Relaxed structures: PtAuAgZn

In PtAuAgZn, every Au atom was replaced by Cu, Ga or Cd. Each began in the structure of PtAuAgZn, and the atoms and the lattice relaxed within its symmetry.

PtAuAgZn (P4mm), relaxed in AM05 (VASP):
{"group": "P4mm", "cell": {"a": 2.851, "c": 7.557}, "sites": [["Ag", "1b", 0.5, 0.5, 0.2668], ["Au", "1a", 0, 0, 0.542], ["Pt", "1a", 0, 0, 0.0024], ["Zn", "1b", 0.5, 0.5, 0.7872]]}

PtAuAgZn (P4mm), relaxed in vdW-DF3-opt2 (Quantum ESPRESSO):
{"group": "P4mm", "cell": {"a": 2.885, "c": 7.585}, "sites": [["Ag", "1b", 0.5, 0.5, 0.2667], ["Au", "1a", 0, 0, 0.5431], ["Pt", "1a", 0, 0, 0.0008], ["Zn", "1b", 0.5, 0.5, 0.7878]]}

PtAuAgZn (P4mm), relaxed in rSCAN (GPAW):
{"group": "P4mm", "cell": {"a": 2.896, "c": 7.573}, "sites": [["Ag", "1b", 0.5, 0.5, 0.2659], ["Au", "1a", 0, 0, 0.5445], ["Pt", "1a", 0, 0, 0.999], ["Zn", "1b", 0.5, 0.5, 0.7891]]}

PtAuAgZn (P4mm), relaxed in HSE03+SOC (our DFT code):
{"group": "P4mm", "cell": {"a": 2.88, "c": 7.681}, "sites": [["Ag", "1b", 0.5, 0.5, 0.266], ["Au", "1a", 0, 0, 0.5428], ["Pt", "1a", 0, 0, 0.0004], ["Zn", "1b", 0.5, 0.5, 0.7892]]}

PtCuAgZn (P4mm), relaxed in PBEsol (our DFT code):
{"group": "P4mm", "cell": {"a": 2.853, "c": 6.879}, "sites": [["Ag", "1b", 0.5, 0.5, 0.291], ["Cu", "1a", 0, 0, 0.5441], ["Pt", "1a", 0, 0, 0.9995], ["Zn", "1b", 0.5, 0.5, 0.7639]]}

PtCuAgZn (P4mm), relaxed in AM05 (VASP):
{"group": "P4mm", "cell": {"a": 2.849, "c": 6.883}, "sites": [["Ag", "1b", 0.5, 0.5, 0.2903], ["Cu", "1a", 0, 0, 0.5434], ["Pt", "1a", 0, 0, 0.0001], ["Zn", "1b", 0.5, 0.5, 0.7646]]}

PtCuAgZn (P4mm), relaxed in vdW-DF3-opt2 (Quantum ESPRESSO):
{"group": "P4mm", "cell": {"a": 2.871, "c": 6.93}, "sites": [["Ag", "1b", 0.5, 0.5, 0.2908], ["Cu", "1a", 0, 0, 0.5449], ["Pt", "1a", 0, 0, 0.9986], ["Zn", "1b", 0.5, 0.5, 0.764]]}

PtCuAgZn (P4mm), relaxed in rSCAN (GPAW):
{"group": "P4mm", "cell": {"a": 2.88, "c": 6.902}, "sites": [["Ag", "1b", 0.5, 0.5, 0.2912], ["Cu", "1a", 0, 0, 0.546], ["Pt", "1a", 0, 0, 0.9967], ["Zn", "1b", 0.5, 0.5, 0.7645]]}

PtCuAgZn (P4mm), relaxed in HSE06 (our DFT code):
{"group": "P4mm", "cell": {"a": 2.884, "c": 7.026}, "sites": [["Ag", "1b", 0.5, 0.5, 0.2873], ["Cu", "1a", 0, 0, 0.5425], ["Pt", "1a", 0, 0, 0.9983], ["Zn", "1b", 0.5, 0.5, 0.7703]]}

PtCuAgZn (P4mm), relaxed in HSE03+SOC (our DFT code):
{"group": "P4mm", "cell": {"a": 2.877, "c": 7.064}, "sites": [["Ag", "1b", 0.5, 0.5, 0.2871], ["Cu", "1a", 0, 0, 0.5423], ["Pt", "1a", 0, 0, 0.9989], ["Zn", "1b", 0.5, 0.5, 0.77]]}

PtGaAgZn (P4mm), unstable to distortion according to a learned potential, relaxed in PBEsol (our DFT code):
{"group": "P4mm", "cell": {"a": 2.856, "c": 7.613}, "sites": [["Ag", "1b", 0.5, 0.5, 0.2708], ["Ga", "1a", 0, 0, 0.531], ["Pt", "1a", 0, 0, 0.0055], ["Zn", "1b", 0.5, 0.5, 0.7912]]}

PtGaAgZn (P4mm), unstable to distortion according to a learned potential, relaxed in AM05 (VASP):
{"group": "P4mm", "cell": {"a": 2.852, "c": 7.607}, "sites": [["Ag", "1b", 0.5, 0.5, 0.2706], ["Ga", "1a", 0, 0, 0.5311], ["Pt", "1a", 0, 0, 0.0059], ["Zn", "1b", 0.5, 0.5, 0.7908]]}

PtGaAgZn (P4mm), unstable to distortion according to a learned potential, relaxed in vdW-DF3-opt2 (Quantum ESPRESSO):
{"group": "P4mm", "cell": {"a": 2.879, "c": 7.709}, "sites": [["Ag", "1b", 0.5, 0.5, 0.2689], ["Ga", "1a", 0, 0, 0.532], ["Pt", "1a", 0, 0, 0.0047], ["Zn", "1b", 0.5, 0.5, 0.7929]]}

PtGaAgZn (P4mm), unstable to distortion according to a learned potential, relaxed in rSCAN (GPAW):
{"group": "P4mm", "cell": {"a": 2.876, "c": 7.673}, "sites": [["Ag", "1b", 0.5, 0.5, 0.2707], ["Ga", "1a", 0, 0, 0.5327], ["Pt", "1a", 0, 0, 0.003], ["Zn", "1b", 0.5, 0.5, 0.792]]}

PtGaAgZn (P4mm), unstable to distortion according to a learned potential, relaxed in HSE06 (our DFT code):
{"group": "P4mm", "cell": {"a": 2.862, "c": 7.959}, "sites": [["Ag", "1b", 0.5, 0.5, 0.2654], ["Ga", "1a", 0, 0, 0.5271], ["Pt", "1a", 0, 0, 0.0052], ["Zn", "1b", 0.5, 0.5, 0.8007]]}

PtGaAgZn (P4mm), unstable to distortion according to a learned potential, relaxed in HSE03+SOC (our DFT code):
{"group": "P4mm", "cell": {"a": 2.857, "c": 7.988}, "sites": [["Ag", "1b", 0.5, 0.5, 0.2653], ["Ga", "1a", 0, 0, 0.5273], ["Pt", "1a", 0, 0, 0.0056], ["Zn", "1b", 0.5, 0.5, 0.8002]]}

PtCdAgZn (P4mm), relaxed in PBEsol (our DFT code):
{"group": "P4mm", "cell": {"a": 2.911, "c": 7.678}, "sites": [["Ag", "1b", 0.5, 0.5, 0.2612], ["Cd", "1a", 0, 0, 0.5309], ["Pt", "1a", 0, 0, 0.0046], ["Zn", "1b", 0.5, 0.5, 0.8017]]}

PtCdAgZn (P4mm), relaxed in AM05 (VASP):
{"group": "P4mm", "cell": {"a": 2.909, "c": 7.696}, "sites": [["Ag", "1b", 0.5, 0.5, 0.2601], ["Cd", "1a", 0, 0, 0.5309], ["Pt", "1a", 0, 0, 0.0052], ["Zn", "1b", 0.5, 0.5, 0.8022]]}

PtCdAgZn (P4mm), relaxed in vdW-DF3-opt2 (Quantum ESPRESSO):
{"group": "P4mm", "cell": {"a": 2.946, "c": 7.69}, "sites": [["Ag", "1b", 0.5, 0.5, 0.2604], ["Cd", "1a", 0, 0, 0.5317], ["Pt", "1a", 0, 0, 0.0033], ["Zn", "1b", 0.5, 0.5, 0.803]]}

PtCdAgZn (P4mm), relaxed in HSE06 (our DFT code) (doubtful: it relaxed to a cell whose proportions differ from the given one's by over 8%):
{"group": "P4mm", "cell": {"a": 3.07, "c": 7.237}, "sites": [["Ag", "1b", 0.5, 0.5, 0.2594], ["Cd", "1a", 0, 0, 0.5326], ["Pt", "1a", 0, 0, 0.9967], ["Zn", "1b", 0.5, 0.5, 0.8097]]}

PtCdAgZn (P4mm), relaxed in HSE03+SOC (our DFT code) (doubtful: it relaxed to a cell whose proportions differ from the given one's by over 8%):
{"group": "P4mm", "cell": {"a": 3.064, "c": 7.265}, "sites": [["Ag", "1b", 0.5, 0.5, 0.2592], ["Cd", "1a", 0, 0, 0.5323], ["Pt", "1a", 0, 0, 0.9978], ["Zn", "1b", 0.5, 0.5, 0.8091]]}

PtCdAgZn (P4mm), held on the lattice of PtAuAgZn, relaxed in r2SCAN (our DFT code):
{"group": "P4mm", "cell": {"a": 2.886, "c": 7.588}, "sites": [["Ag", "1b", 0.5, 0.5, 0.2634], ["Cd", "1a", 0, 0, 0.5334], ["Pt", "1a", 0, 0, 0.003], ["Zn", "1b", 0.5, 0.5, 0.7985]]}

PtCdAgZn (P4mm), held on the lattice of PtAuAgZn, relaxed in PBEsol (our DFT code):
{"group": "P4mm", "cell": {"a": 2.856, "c": 7.557}, "sites": [["Ag", "1b", 0.5, 0.5, 0.2642], ["Cd", "1a", 0, 0, 0.5328], ["Pt", "1a", 0, 0, 0.0051], ["Zn", "1b", 0.5, 0.5, 0.7963]]}

PtCdAgZn (P4mm), held on the lattice of PtAuAgZn, relaxed in AM05 (VASP):
{"group": "P4mm", "cell": {"a": 2.851, "c": 7.558}, "sites": [["Ag", "1b", 0.5, 0.5, 0.2635], ["Cd", "1a", 0, 0, 0.5327], ["Pt", "1a", 0, 0, 0.0056], ["Zn", "1b", 0.5, 0.5, 0.7966]]}

PtCdAgZn (P4mm), held on the lattice of PtAuAgZn, relaxed in vdW-DF3-opt2 (Quantum ESPRESSO):
{"group": "P4mm", "cell": {"a": 2.885, "c": 7.586}, "sites": [["Ag", "1b", 0.5, 0.5, 0.2636], ["Cd", "1a", 0, 0, 0.5333], ["Pt", "1a", 0, 0, 0.0041], ["Zn", "1b", 0.5, 0.5, 0.7973]]}

PtCdAgZn (P4mm), held on the lattice of PtAuAgZn, relaxed in rSCAN (GPAW):
{"group": "P4mm", "cell": {"a": 2.896, "c": 7.574}, "sites": [["Ag", "1b", 0.5, 0.5, 0.2633], ["Cd", "1a", 0, 0, 0.5336], ["Pt", "1a", 0, 0, 0.0026], ["Zn", "1b", 0.5, 0.5, 0.7989]]}

PtCdAgZn (P4mm), held on the lattice of PtAuAgZn, relaxed in HSE06 (our DFT code):
{"group": "P4mm", "cell": {"a": 2.896, "c": 7.611}, "sites": [["Ag", "1b", 0.5, 0.5, 0.2622], ["Cd", "1a", 0, 0, 0.5316], ["Pt", "1a", 0, 0, 0.0038], ["Zn", "1b", 0.5, 0.5, 0.8008]]}

PtCdAgZn (P4mm), held on the lattice of PtAuAgZn, relaxed in HSE03+SOC (our DFT code):
{"group": "P4mm", "cell": {"a": 2.88, "c": 7.681}, "sites": [["Ag", "1b", 0.5, 0.5, 0.2621], ["Cd", "1a", 0, 0, 0.5314], ["Pt", "1a", 0, 0, 0.0045], ["Zn", "1b", 0.5, 0.5, 0.8003]]}
